Crystal record: Nb2TiVSe8 (Cm)

Nb2TiVSe8 was modelled from Nb2TiVO8 (Cm; itself made from VO2 by substitution) by replacing O by Se.

Method
We optimised the atoms and lattice with plane-wave PBEsol in our DFT code, keeping the symmetry. We then ran the hybrid HSE06 (our DFT code) and rSCAN (VASP) on the result.

Computing times, on virtual CPUs of a shared Intel Xeon (Granite Rapids) server
Method | k-points | One run
PBEsol (our DFT code) | 7×7×4 | 2 min on 16 CPUs
rSCAN (VASP) | 7×7×4 | not given
HSE06 (our DFT code) | 4×4×2 | 8.8 min on 8 CPUs
One run is the wall time to compute the 12-atom cell from scratch, at fixed geometry with those k-points, plus any analysis of its bands, orbitals and charges, which differs between methods.

The density of states is a broadened average over interpolated bands, and can be 20% or more from the value at the Fermi level itself. Bulk Nb2TiVSe8 was computed with parallel spins. At its relaxed geometry under PBEsol, one antiparallel start ends within 15 meV per magnetic atom, so the true order is left open.

Structure
data_Nb2TiVSe8
_symmetry_space_group_name_H-M 'Cm'
_symmetry_Int_Tables_number 8
_cell_length_a 14.707
_cell_length_b 5.025
_cell_length_c 8.195
_cell_angle_alpha 90
_cell_angle_beta 105.67
_cell_angle_gamma 90
loop_
_atom_site_label
_atom_site_fract_x
_atom_site_fract_y
_atom_site_fract_z
Se1 0.3446 0 0.0038
Se2 0.6565 0 0.0048
Se3 0.2235 0 0.3572
Se4 0.787 0 0.6443
Se5 0.4363 0 0.6222
Se6 0.5595 0 0.361
Se7 0.1009 0 0.681
Se8 0.8846 0 0.2888
Ti1 0.7199 0 0.307
V1 0.3888 0 0.3179
Nb1 0.2773 0 0.7131
Nb2 0.6213 0 0.6989

Properties
Formation energy (eV/atom): PBEsol gives −0.638
Spin moment per atom (μB): PBEsol gives 0.11, HSE06 gives 0.17, rSCAN gives 0.16
Volume per atom (Å³): PBEsol gives 24.30
Density of states within 0.4 eV of E_F (states/eV per atom): PBEsol gives 0.51, rSCAN gives 0.41

It has no band gap in PBEsol, and the states at the Fermi level are mainly V d, Se p and Nb d.